Relaxed structures: ZrSnSe4

Superlattices of ZrSnSe4 and ZrSnS4 were built with (001) interfaces. Each has n planes of Se and then n of S, and n was varied. Each stands free: its atoms and lattice relaxed, so the two kinds of layer share one in-plane lattice. The two pure crystals are given unstrained, in the same structure.

ZrSnSe2S2 (C2), 1 + 1 superlattice, relaxed in PBEsol (VASP):
{"group": "C2", "cell": {"a": 8.098, "b": 10.66, "c": 5.728, "beta": 134.79}, "sites": [["S", "4c", 0.2487, 0.3803, 0.4888], ["Se", "4c", 0.2484, 0.6226, 0.0259], ["Sn", "2b", 0, 0.7503, 0.5], ["Zr", "2a", 0, 0.9939, 0]]}
